Relaxed structures: Sn3SSe5

In Sn3SSe5, one Sn atom in 12 (site 3 of 3) was replaced by Sb or Bi. All runs used one cell of 36 atoms, in which the atoms and the lattice relaxed.

Sn3SSe5 (P3m1), relaxed in PBE+D3(BJ) (GPAW):
{"group": "P3m1", "cell": {"a": 3.805, "c": 18.101}, "sites": [["S", "1a", 0, 0, 0.7516], ["Se", "1a", 0, 0, 0.0847], ["Se", "1a", 0, 0, 0.4226], ["Se", "1c", "2/3", "1/3", 0.2459], ["Se", "1c", "2/3", "1/3", 0.5844], ["Se", "1c", "2/3", "1/3", 0.9082], ["Sn", "1b", "1/3", "2/3", 0.3341], ["Sn", "1b", "1/3", "2/3", 0.6722], ["Sn", "1b", "1/3", "2/3", 0.9963]]}

Sb substituting for Sn (site 3 of 3) in Sn3SSe5 (P3m1), 1 in 12, spin-polarized, relaxed in PBE+D3(BJ) (GPAW):
{"group": "P3m1", "cell": {"a": 7.617, "c": 18.013}, "sites": [["S", "1b", "1/3", "2/3", 0.2476], ["S", "3d", 0.3331, 0.1666, 0.2474], ["Sb", "1a", 0, 0, 0.666], ["Se", "1b", "1/3", "2/3", 0.5776], ["Se", "1b", "1/3", "2/3", 0.9148], ["Se", "1c", "2/3", "1/3", 0.0925], ["Se", "1c", "2/3", "1/3", 0.4159], ["Se", "1c", "2/3", "1/3", 0.7544], ["Se", "3d", 0.1666, 0.3333, 0.4155], ["Se", "3d", 0.1667, 0.3334, 0.0926], ["Se", "3d", 0.1692, 0.3383, 0.7561], ["Se", "3d", 0.3333, 0.1666, 0.9152], ["Se", "3d", 0.3384, 0.1692, 0.5758], ["Sn", "1a", 0, 0, 0.0041], ["Sn", "1a", 0, 0, 0.3272], ["Sn", "3d", 0, 0.5, 0.3272], ["Sn", "3d", 0.5, 0, 0.666], ["Sn", "3d", 0.5, 0.0001, 0.0041]]}

Bi substituting for Sn (site 3 of 3) in Sn3SSe5 (P3m1), 1 in 12, spin-polarized, relaxed in PBE+D3(BJ) (GPAW):
{"group": "P3m1", "cell": {"a": 7.642, "c": 18.039}, "sites": [["Bi", "1a", 0, 0, 0.6661], ["S", "1b", "1/3", "2/3", 0.2473], ["S", "3d", 0.3329, 0.1664, 0.2472], ["Se", "1b", "1/3", "2/3", 0.5773], ["Se", "1b", "1/3", "2/3", 0.9163], ["Se", "1c", "2/3", "1/3", 0.0928], ["Se", "1c", "2/3", "1/3", 0.4143], ["Se", "1c", "2/3", "1/3", 0.7546], ["Se", "3d", 0.1665, 0.333, 0.0928], ["Se", "3d", 0.1667, 0.3333, 0.4147], ["Se", "3d", 0.1741, 0.3481, 0.7574], ["Se", "3d", 0.3334, 0.1667, 0.916], ["Se", "3d", 0.3481, 0.1741, 0.5745], ["Sn", "1a", 0, 0, 0.0045], ["Sn", "1a", 0, 0, 0.3268], ["Sn", "3d", 0.0001, 0.5, 0.3266], ["Sn", "3d", 0.5, 0, 0.666], ["Sn", "3d", 0.5001, 0.0002, 0.0048]]}
